Relaxed structures: NaLiTaNbO6

In NaLiTaNbO6, every Na atom was replaced by K or Ag. Each began in the structure of NaLiTaNbO6, and the atoms and the lattice relaxed within its symmetry.

AgLiTaNbO6 (R3), held on the lattice of NaLiTaNbO6, relaxed in PBE (VASP):
{"group": "R3", "cell": {"a": 5.401, "c": 13.95}, "sites": [["Ag", "3a", 0, 0, 0.7461], ["Li", "3a", 0, 0, 0.2902], ["Nb", "3a", 0, 0, 0.5028], ["O", "9b", 0.0616, 0.728, 0.5699], ["O", "9b", 0.101, 0.3437, 0.0663], ["Ta", "3a", 0, 0, 0.996]]}
